Relaxed structures: Rb5AgAs2

In Rb5AgAs2, one As atom in 8 was replaced by Se or Sn. All runs used one cell of 32 atoms, in which the atoms and the lattice relaxed.

Rb5AgAs2 (R-3m), relaxed in r2SCAN (our DFT code):
{"group": "R-3m", "cell": {"a": 5.975, "c": 28.16}, "sites": [["Ag", "3b", 0, 0, 0.5], ["As", "6c", 0, 0, 0.4103], ["Rb", "3a", 0, 0, 0], ["Rb", "6c", 0, 0, 0.1328], ["Rb", "6c", 0, 0, 0.2832]]}

Rb5AgAs2 (R-3m), relaxed in r2SCAN+D3(BJ) (our DFT code):
{"group": "R-3m", "cell": {"a": 5.912, "c": 27.876}, "sites": [["Ag", "3b", 0, 0, 0.5], ["As", "6c", 0, 0, 0.4098], ["Rb", "3a", 0, 0, 0], ["Rb", "6c", 0, 0, 0.1329], ["Rb", "6c", 0, 0, 0.283]]}

Rb5AgAs2 (R-3m), relaxed in B3PW91 (VASP):
{"group": "R-3m", "cell": {"a": 6.023, "c": 28.431}, "sites": [["Ag", "3b", 0, 0, 0.5], ["As", "6c", 0, 0, 0.4107], ["Rb", "3a", 0, 0, 0], ["Rb", "6c", 0, 0, 0.1316], ["Rb", "6c", 0, 0, 0.2828]]}

Se substituting for As in Rb5AgAs2 (R-3m), 1 in 8, relaxed in r2SCAN (our DFT code):
{"group": "R3m", "cell": {"a": 11.988, "c": 28.409}, "sites": [["Ag", "3a", 0, 0, 0.0066], ["Ag", "9b", 0.0031, 0.5015, 0.9984], ["As", "3a", 0, 0, 0.0939], ["As", "9b", 0.1677, 0.3354, 0.4214], ["As", "9b", 0.1678, 0.3356, 0.2422], ["Rb", "3a", 0, 0, 0.2286], ["Rb", "3a", 0, 0, 0.3715], ["Rb", "3a", 0, 0, 0.5036], ["Rb", "3a", 0, 0, 0.632], ["Rb", "3a", 0, 0, 0.7861], ["Rb", "9b", 0.0042, 0.5021, 0.6316], ["Rb", "9b", 0.0113, 0.5056, 0.3686], ["Rb", "9b", 0.1695, 0.339, 0.5475], ["Rb", "9b", 0.1699, 0.3399, 0.1136], ["Rb", "9b", 0.1816, 0.3632, 0.8312], ["Se", "3a", 0, 0, 0.9144]]}

Se substituting for As in Rb5AgAs2 (R-3m), 1 in 8, relaxed in PBEsol (our DFT code):
{"group": "R3m", "cell": {"a": 11.865, "c": 27.941}, "sites": [["Ag", "3a", 0, 0, 0.0032], ["Ag", "9b", 0.0008, 0.5004, 0.9999], ["As", "3a", 0, 0, 0.0912], ["As", "9b", 0.1668, 0.3337, 0.243], ["As", "9b", 0.1677, 0.3353, 0.4235], ["Rb", "3a", 0, 0, 0.221], ["Rb", "3a", 0, 0, 0.3702], ["Rb", "3a", 0, 0, 0.5012], ["Rb", "3a", 0, 0, 0.6309], ["Rb", "3a", 0, 0, 0.7829], ["Rb", "9b", 0.0076, 0.5038, 0.3684], ["Rb", "9b", 0.1676, 0.3352, 0.5497], ["Rb", "9b", 0.1677, 0.3354, 0.9653], ["Rb", "9b", 0.1685, 0.337, 0.1147], ["Rb", "9b", 0.1733, 0.3466, 0.8314], ["Se", "3a", 0, 0, 0.9117]]}

Se substituting for As in Rb5AgAs2 (R-3m), 1 in 8, relaxed in r2SCAN+D3(BJ) (our DFT code):
{"group": "R3m", "cell": {"a": 11.856, "c": 27.998}, "sites": [["Ag", "3a", 0, 0, 0.0044], ["Ag", "9b", 0.0021, 0.501, 0.9994], ["As", "3a", 0, 0, 0.0926], ["As", "9b", 0.1675, 0.335, 0.2422], ["As", "9b", 0.168, 0.336, 0.4233], ["Rb", "3a", 0, 0, 0.223], ["Rb", "3a", 0, 0, 0.371], ["Rb", "3a", 0, 0, 0.5025], ["Rb", "3a", 0, 0, 0.6322], ["Rb", "3a", 0, 0, 0.7847], ["Rb", "9b", 0, 0.5, 0.6317], ["Rb", "9b", 0.0089, 0.5044, 0.3682], ["Rb", "9b", 0.1683, 0.3367, 0.549], ["Rb", "9b", 0.1691, 0.3381, 0.1144], ["Rb", "9b", 0.1755, 0.3511, 0.8311], ["Se", "3a", 0, 0, 0.9118]]}

Sn substituting for As in Rb5AgAs2 (R-3m), 1 in 8, spin-polarized, relaxed in r2SCAN (our DFT code):
{"group": "R3m", "cell": {"a": 12.045, "c": 28.484}, "sites": [["Ag", "3a", 0, 0, 0.0106], ["Ag", "9b", 0.1671, 0.3343, 0.332], ["As", "3a", 0, 0, 0.0987], ["As", "9b", 0.0033, 0.5016, 0.0874], ["As", "9b", 0.1674, 0.3349, 0.2431], ["Rb", "3a", 0, 0, 0.2222], ["Rb", "3a", 0, 0, 0.368], ["Rb", "3a", 0, 0, 0.4972], ["Rb", "3a", 0, 0, 0.6302], ["Rb", "3a", 0, 0, 0.7792], ["Rb", "9b", 0.0002, 0.5001, 0.7826], ["Rb", "9b", 0.0013, 0.5006, 0.3663], ["Rb", "9b", 0.0077, 0.5038, 0.2133], ["Rb", "9b", 0.1705, 0.341, 0.968], ["Rb", "9b", 0.1724, 0.3447, 0.8333], ["Sn", "3a", 0, 0, 0.9159]]}

Sn substituting for As in Rb5AgAs2 (R-3m), 1 in 8, spin-polarized, relaxed in PBEsol (our DFT code):
{"group": "R3m", "cell": {"a": 11.926, "c": 28.172}, "sites": [["Ag", "3a", 0, 0, 0.5102], ["Ag", "9b", 0.1671, 0.3342, 0.8323], ["As", "3a", 0, 0, 0.5986], ["As", "9b", 0.0033, 0.5016, 0.5879], ["As", "9b", 0.1673, 0.3347, 0.7432], ["Rb", "3a", 0, 0, 0.1297], ["Rb", "3a", 0, 0, 0.2786], ["Rb", "3a", 0, 0, 0.722], ["Rb", "3a", 0, 0, 0.868], ["Rb", "3a", 0, 0, 0.9968], ["Rb", "9b", 0.0006, 0.5003, 0.2823], ["Rb", "9b", 0.001, 0.5005, 0.8666], ["Rb", "9b", 0.0079, 0.5039, 0.7142], ["Rb", "9b", 0.17, 0.34, 0.4673], ["Rb", "9b", 0.171, 0.3421, 0.3332], ["Sn", "3a", 0, 0, 0.415]]}

Sn substituting for As in Rb5AgAs2 (R-3m), 1 in 8, spin-polarized, relaxed in r2SCAN+D3(BJ) (our DFT code):
{"group": "R3m", "cell": {"a": 11.919, "c": 28.194}, "sites": [["Ag", "3a", 0, 0, 0.51], ["Ag", "9b", 0.1673, 0.3346, 0.8322], ["As", "3a", 0, 0, 0.5986], ["As", "9b", 0.0031, 0.5016, 0.5881], ["As", "9b", 0.1674, 0.3348, 0.7428], ["Rb", "3a", 0, 0, 0.1305], ["Rb", "3a", 0, 0, 0.2786], ["Rb", "3a", 0, 0, 0.7221], ["Rb", "3a", 0, 0, 0.8678], ["Rb", "3a", 0, 0, 0.9972], ["Rb", "9b", 0.0004, 0.5002, 0.2827], ["Rb", "9b", 0.0008, 0.5004, 0.8662], ["Rb", "9b", 0.0079, 0.504, 0.7136], ["Rb", "9b", 0.1705, 0.3409, 0.4682], ["Rb", "9b", 0.1713, 0.3427, 0.3332], ["Sn", "3a", 0, 0, 0.4148]]}

Sn substituting for As in Rb5AgAs2 (R-3m), 1 in 8, spin-polarized, relaxed in B3PW91 (VASP):
{"group": "R3m", "cell": {"a": 12.141, "c": 28.777}, "sites": [["Ag", "3a", 0, 0, 0.0118], ["Ag", "9b", 0.1669, 0.3338, 0.3318], ["As", "3a", 0, 0, 0.0994], ["As", "9b", 0.003, 0.5015, 0.0868], ["As", "9b", 0.1675, 0.335, 0.2433], ["Rb", "3a", 0, 0, 0.2226], ["Rb", "3a", 0, 0, 0.3692], ["Rb", "3a", 0, 0, 0.4976], ["Rb", "3a", 0, 0, 0.6291], ["Rb", "3a", 0, 0, 0.7801], ["Rb", "9b", 0.0028, 0.5014, 0.3675], ["Rb", "9b", 0.0073, 0.5036, 0.2134], ["Rb", "9b", 0.1669, 0.3338, 0.1151], ["Rb", "9b", 0.1703, 0.3405, 0.9666], ["Rb", "9b", 0.174, 0.3481, 0.8333], ["Sn", "3a", 0, 0, 0.9169]]}

Sn substituting for As in Rb5AgAs2 (R-3m), 1 in 8, spin-polarized, relaxed in HSE06 (VASP):
{"group": "R3m", "cell": {"a": 12.1, "c": 28.692}, "sites": [["Ag", "3a", 0, 0, 0.5117], ["Ag", "9b", 0.167, 0.334, 0.8318], ["As", "3a", 0, 0, 0.5994], ["As", "9b", 0.003, 0.5015, 0.5869], ["As", "9b", 0.1675, 0.3349, 0.7432], ["Rb", "3a", 0, 0, 0.1289], ["Rb", "3a", 0, 0, 0.2799], ["Rb", "3a", 0, 0, 0.7223], ["Rb", "3a", 0, 0, 0.8692], ["Rb", "3a", 0, 0, 0.9974], ["Rb", "9b", 0.0025, 0.5012, 0.8677], ["Rb", "9b", 0.0075, 0.5038, 0.7132], ["Rb", "9b", 0.1668, 0.3337, 0.6154], ["Rb", "9b", 0.1705, 0.3409, 0.4665], ["Rb", "9b", 0.1737, 0.3474, 0.3334], ["Sn", "3a", 0, 0, 0.4167]]}
